Relaxed structures: TaV2

In TaV2, one V atom in 16 was replaced by Ti, Mn or Nb. All runs used one cell of 24 atoms, in which the atoms and the lattice relaxed.

Ti substituting for V in TaV2 (Fd-3m), 1 in 16, relaxed in r2SCAN:
{"group": "R-3m", "cell": {"a": 10.007, "c": 12.498}, "sites": [["Ta", "6c", 0, 0, 0.3755], ["Ta", "18h", 0.0018, 0.5009, 0.3752], ["Ti", "3a", 0, 0, 0], ["V", "9e", 0, 0.5, 0], ["V", "18g", 0, 0.2494, 0.5], ["V", "18h", 0.084, 0.1681, 0.1703]]}

Ti substituting for V in TaV2 (Fd-3m), 1 in 16, relaxed in PBEsol:
{"group": "R-3m", "cell": {"a": 9.934, "c": 12.403}, "sites": [["Ta", "6c", 0, 0, 0.3756], ["Ta", "18h", 0.0016, 0.5008, 0.3752], ["Ti", "3a", 0, 0, 0], ["V", "9e", 0, 0.5, 0], ["V", "18g", 0, 0.2494, 0.5], ["V", "18h", 0.084, 0.1681, 0.1701]]}

Ti substituting for V in TaV2 (Fd-3m), 1 in 16, relaxed in HSE06:
{"group": "R-3m", "cell": {"a": 9.942, "c": 12.529}, "sites": [["Ta", "6c", 0, 0, 0.3752], ["Ta", "18h", 0.0018, 0.5009, 0.3754], ["Ti", "3a", 0, 0, 0], ["V", "9e", 0, 0.5, 0], ["V", "18g", 0, 0.2491, 0.5], ["V", "18h", 0.0842, 0.1684, 0.1705]]}

Mn substituting for V in TaV2 (Fd-3m), 1 in 16, relaxed in r2SCAN:
{"group": "R-3m", "cell": {"a": 10.059, "c": 12.152}, "sites": [["Mn", "3a", 0, 0, 0], ["Ta", "6c", 0, 0, 0.374], ["Ta", "18h", 0.0003, 0.5002, 0.3752], ["V", "9e", 0, 0.5, 0], ["V", "18g", 0, 0.2509, 0.5], ["V", "18h", 0.0824, 0.1647, 0.1628]]}

Mn substituting for V in TaV2 (Fd-3m), 1 in 16, relaxed in PBEsol:
{"group": "R-3m", "cell": {"a": 9.982, "c": 12.091}, "sites": [["Mn", "3a", 0, 0, 0], ["Ta", "6c", 0, 0, 0.3741], ["Ta", "18h", 0.0001, 0.5001, 0.6249], ["V", "9e", 0, 0.5, 0], ["V", "18g", 0, 0.2508, 0.5], ["V", "18h", 0.0824, 0.1649, 0.1633]]}

Mn substituting for V in TaV2 (Fd-3m), 1 in 16, relaxed in HSE06:
{"group": "R-3m", "cell": {"a": 10.052, "c": 12.044}, "sites": [["Mn", "3a", 0, 0, 0], ["Ta", "6c", 0, 0, 0.3733], ["Ta", "18h", 0.0017, 0.5008, 0.3754], ["V", "9e", 0, 0.5, 0], ["V", "18g", 0, 0.2511, 0.5], ["V", "18h", 0.0823, 0.1646, 0.1616]]}

Nb substituting for V in TaV2 (Fd-3m), 1 in 16, relaxed in r2SCAN:
{"group": "R-3m", "cell": {"a": 10.095, "c": 12.342}, "sites": [["Nb", "3a", 0, 0, 0], ["Ta", "6c", 0, 0, 0.3747], ["Ta", "18h", 0.0035, 0.5018, 0.3756], ["V", "9e", 0, 0.5, 0], ["V", "18g", 0, 0.2486, 0.5], ["V", "18h", 0.0851, 0.1701, 0.1703]]}

Nb substituting for V in TaV2 (Fd-3m), 1 in 16, relaxed in PBEsol:
{"group": "R-3m", "cell": {"a": 10.017, "c": 12.274}, "sites": [["Nb", "3a", 0, 0, 0], ["Ta", "6c", 0, 0, 0.3748], ["Ta", "18h", 0.0032, 0.5016, 0.3756], ["V", "9e", 0, 0.5, 0], ["V", "18g", 0, 0.2485, 0.5], ["V", "18h", 0.0851, 0.1703, 0.1704]]}

Nb substituting for V in TaV2 (Fd-3m), 1 in 16, relaxed in HSE06:
{"group": "R-3m", "cell": {"a": 10.057, "c": 12.298}, "sites": [["Nb", "3a", 0, 0, 0], ["Ta", "6c", 0, 0, 0.3748], ["Ta", "18h", 0.0036, 0.5018, 0.3757], ["V", "9e", 0, 0.5, 0], ["V", "18g", 0, 0.2485, 0.5], ["V", "18h", 0.0854, 0.1707, 0.1711]]}
